Relaxed structures: Lu3AlO6

In Lu3AlO6, a fraction x of the Al atoms was replaced by Ga. Every composition used one cell of 20 atoms with 2 of these sites, and the atoms and the lattice relaxed.

Lu3AlO6 (R-3), relaxed in PBEsol (our DFT code):
{"group": "R-3", "cell": {"a": 9.038, "c": 10.404}, "sites": [["Al", "3a", 0, 0, 0], ["Al", "3b", 0, 0, 0.5], ["Lu", "18f", 0.0418, 0.268, 0.7035], ["O", "18f", 0.0273, 0.1983, 0.9029], ["O", "18f", 0.0275, 0.1821, 0.3883]]}

Lu3AlO6 (R-3), relaxed in LDA (VASP):
{"group": "R-3", "cell": {"a": 8.978, "c": 10.311}, "sites": [["Al", "3a", 0, 0, 0], ["Al", "3b", 0, 0, 0.5], ["Lu", "18f", 0.0418, 0.2682, 0.7032], ["O", "18f", 0.0272, 0.198, 0.9029], ["O", "18f", 0.0276, 0.1821, 0.3887]]}

Lu6AlGaO12 (R-3), relaxed in LDA (VASP):
{"group": "R-3", "cell": {"a": 9.03, "c": 10.355}, "sites": [["Al", "3b", 0, 0, 0.5], ["Ga", "3a", 0, 0, 0], ["Lu", "18f", 0.0407, 0.2671, 0.7021], ["O", "18f", 0.0276, 0.2042, 0.9023], ["O", "18f", 0.0276, 0.1816, 0.3885]]}

Lu6AlGaO12 (R-3), relaxed in r2SCAN (our DFT code):
{"group": "R-3", "cell": {"a": 9.111, "c": 10.469}, "sites": [["Al", "3b", 0, 0, 0.5], ["Ga", "3a", 0, 0, 0], ["Lu", "18f", 0.0409, 0.267, 0.7023], ["O", "18f", 0.0274, 0.2036, 0.9021], ["O", "18f", 0.0275, 0.1813, 0.3887]]}
